Crystal record: In3Sn (Pmmn)

This crystal was derived from Ag3Sn (Pmmn) by replacing Ag by In.

Method
Structure relaxed by PBEsol in the program VASP. Relaxed separately: the machine-learned potential MACE-MPA-0.

Computing times, on virtual CPUs of a shared server
Method | k-points | One run
PBEsol (VASP) | 8×6×7 | 5.2 min on 2 CPUs
MS2 (VASP) | 8×6×7 | 4.3 min on 8 CPUs
MACE-MPA-0 | n/a | under 1 s on 1 CPU
One run is the wall time to compute the 8-atom cell from scratch, at fixed geometry with those k-points, plus any analysis of its bands, orbitals and charges, which differs between methods.

The density of states is a broadened average over interpolated bands, and can be 20% or more from the value at the Fermi level itself.

Properties
Property | Method and value
Formation energy (eV/atom) | PBEsol gives 0.006, MACE-MPA-0 gives 0.016
Volume per atom (Å³) | PBEsol gives 25.86, MACE-MPA-0 gives 27.49
Density of states at E_F (states/eV per atom) | PBEsol gives 0.51

It has no band gap in PBEsol, and the states at the Fermi level are mainly In p and Sn p.

Experiment
A sample of this composition has been made, with a cell that fits I4/mmm (quoted by Zhou et al., 2023).

Stability
At 0 K, MACE-MPA-0 finds almost no stiffness against one strain.

Structure
The crystal is orthorhombic (Pmmn). Its primitive cell in extended XYZ format, in Å:
8
Lattice="5.4919 0 0 0 6.6919 0 0 0 5.6282" pbc="T T T"
In 2.746 0 3.756
In 0 3.346 1.872
In 0 1.673 4.657
In 2.746 1.673 0.971
In 0 5.019 4.657
In 2.746 5.019 0.971
Sn 0 0 1.84
Sn 2.746 3.346 3.789